Crystal record: RhTi4Al5 (P4/mmm)

RhTi4Al5 was built from IrCo4Al5 (P4/mmm) by replacing Co by Ti, then replacing Ir by Rh.

How was it computed?
We optimised the atoms and lattice with plane-wave r2SCAN in our DFT code, keeping the symmetry. For comparison we relaxed it with the hybrid HSE06 (our DFT code) and PBEsol (our DFT code).

Computing times, on virtual CPUs of a shared AMD EPYC server
Method | k-points | One run
r2SCAN (our DFT code) | 11×11×2 | 36 s on 1 CPU
r2SCAN (VASP) | 11×11×2 | not given
PBEsol (our DFT code) | 11×11×2 | 27 s on 1 CPU
r2SCAN+SOC (our DFT code) | 11×11×2 | 80 s on 1 CPU
HSE06 (our DFT code) | 10×10×2 | 55 s on 4 CPUs
HISS (our DFT code) | 10×10×2 | 52 s on 4 CPUs
One run is the wall time to compute the 10-atom cell from scratch, at fixed geometry with those k-points, plus any analysis of its bands, orbitals and charges, which differs between methods.

HSE06 tends to make a metal's bands too wide and its moments too large, so a GGA is often nearer to measurement. The density of states is a broadened average over interpolated bands, and can be 20% or more from the value at the Fermi level itself.

Where are the atoms?
The crystal is tetragonal (P4/mmm). Its primitive cell in fractional coordinates:
a, b, c = 2.853, 2.853, 19.147 Å; α, β, γ = 90°, 90°, 90°
Al 0.5 0.5 0.5
Al 0.5 0.5 0.0814
Al 0.5 0.5 0.9186
Al 0.5 0.5 0.2898
Al 0.5 0.5 0.7102
Ti 0 0 0.1848
Ti 0 0 0.8152
Ti 0 0 0.3952
Ti 0 0 0.6048
Rh 0 0 0

What does the calculation predict?
Property | Method and value
Formation energy (eV/atom) | r2SCAN gives −0.579, HSE06 gives −0.614, PBEsol gives −0.532
Volume per atom (Å³) | r2SCAN gives 15.59, HSE06 gives 15.54, PBEsol gives 15.35
Bulk modulus (GPa) | r2SCAN gives 131, HSE06 gives 132, PBEsol gives 130
Density of states at E_F (states/eV per atom) | r2SCAN gives 0.75, HSE06 gives 0.54, PBEsol gives 0.81
Shear modulus (GPa) | r2SCAN gives 79, HSE06 gives 81, PBEsol gives 75
Debye temperature from elasticity (K) | r2SCAN gives 550, HSE06 gives 556, PBEsol gives 536

It has no band gap in r2SCAN, and the states at the Fermi level are mainly Ti d. It has none in HSE06 or HISS either.

What is known of its stability?
At 0 K, PBEsol finds no imaginary vibration at the zone centre.